Crystal record: W2MoNi (P4/mmm)

This crystal was modelled from W2RuNi (P4/mmm) by replacing Ru by Mo.

We optimised the atoms and lattice with plane-wave r2SCAN in our DFT code, keeping the symmetry. For comparison we relaxed it with PBEsol (our DFT code).

Computing times, on virtual CPUs of a shared AMD EPYC server
Method | k-points | One run
r2SCAN (our DFT code) | 10×10×10 | 25 s on 1 CPU
PBEsol (our DFT code) | 10×10×10 | 19 s on 1 CPU
revTPSS (VASP) | 10×10×10 | not given
TM (VASP) | 10×10×10 | not given
HSE06 (our DFT code) | 8×8×8 | 47 s on 2 CPUs
One run is the wall time to compute the 4-atom cell from scratch, at fixed geometry with those k-points, plus any analysis of its bands, orbitals and charges, which differs between methods.

The properties listed below are for a state with no moment on Ni. The plasma energy is the unscreened one, from the bands' slopes on the Fermi surface, which was sampled on a fine grid of its own, and not on the k-mesh. It is not the plasmon's energy, which is shifted by transitions between bands. Among metals that have been measured, Drude fits to optical data mostly come within 10% of such values for simple and noble metals. They are up to about 40% lower for transition metals and their compounds, and lower still for strongly correlated ones. The mean over directions is a root mean square. Spin-orbit coupling can matter with W: in tests on metals with 5d elements, it lowered the plasma energy by 5% typically and 17% at most. The resistivity is only the part that phonons cause in a perfect, ordered crystal, by the Boltzmann equation with harmonic phonons and no thermal expansion. In tests, half of 74 compounds measured 1.1 to 2 times r2SCAN's value, or 1.2 to 2.1 times PBEsol's, in part from their defects. A quarter measured more, carbides often several times as much, and a few about a third less than was computed. Spin-orbit coupling is left out, and can matter with W: in tests with Ta, W, Re, Ir and Pt, leaving it out put the resistivity 4 to 36% low. The mean over directions is the inverse of the mean conductivity, and is near a polycrystal's value.

Property | r2SCAN | PBEsol
Formation energy (eV/atom) | 0.203 | 0.141
Volume per atom (Å³) | 14.47 | 14.27
Resistivity from phonons at 300 K (mean over directions), in μΩ cm | n/a | 13.9
Drude plasma energy (mean over directions), in eV | 7.04 | 7.23

It has no band gap in r2SCAN, and the states at the Fermi level are mainly W d, Ni d and Mo d. It has none in HSE06 either.

At 0 K, r2SCAN finds an imaginary vibration in a supercell of 256 atoms, which may only come from too few k-points, though PBEsol finds no imaginary vibration in a supercell of 256 atoms. In r2SCAN it is unstable against its elements.

The crystal is tetragonal (P4/mmm). Its primitive cell in POSCAR format:
W2MoNi
1.0
3.8969 0 0
0 3.8969 0
0 0 3.8104
Ni Mo W
1 1 2
Direct
0 0 0
0.5 0.5 0
0 0.5 0.5
0.5 0 0.5